Relaxed structures: LiZr3O6

In LiZr3O6, every Li atom was replaced by Na or K. Each began in the structure of LiZr3O6, and the atoms and the lattice relaxed within its symmetry.

NaZr3O6 (Cm), relaxed in PBEsol (VASP):
{"group": "Cm", "cell": {"a": 14.146, "b": 3.198, "c": 5.604, "beta": 91.43}, "sites": [["Na", "2a", 0.4914, 0.5, 0.0176], ["O", "2a", 0.1272, 0, 0.747], ["O", "2a", 0.1312, 0.5, 0.2017], ["O", "2a", 0.2969, 0.5, 0.9131], ["O", "2a", 0.2986, 0, 0.3853], ["O", "2a", 0.4461, 0, 0.7448], ["O", "2a", 0.4858, 0.5, 0.3954], ["Zr", "2a", 0.0698, 0.5, 0.5373], ["Zr", "2a", 0.218, 0, 0.0632], ["Zr", "2a", 0.3608, 0.5, 0.5834]]}

KZr3O6 (Cm), relaxed in PBEsol (VASP):
{"group": "Cm", "cell": {"a": 14.04, "b": 3.228, "c": 5.848, "beta": 91.02}, "sites": [["K", "2a", 0.029, 0, 0.0345], ["O", "2a", 0.0035, 0, 0.4242], ["O", "2a", 0.062, 0.5, 0.7209], ["O", "2a", 0.1893, 0.5, 0.351], ["O", "2a", 0.2078, 0, 0.8937], ["O", "2a", 0.3609, 0, 0.2246], ["O", "2a", 0.3723, 0.5, 0.757], ["Zr", "2a", 0.1413, 0, 0.5698], ["Zr", "2a", 0.281, 0.5, 0.0606], ["Zr", "2a", 0.4271, 0, 0.5525]]}
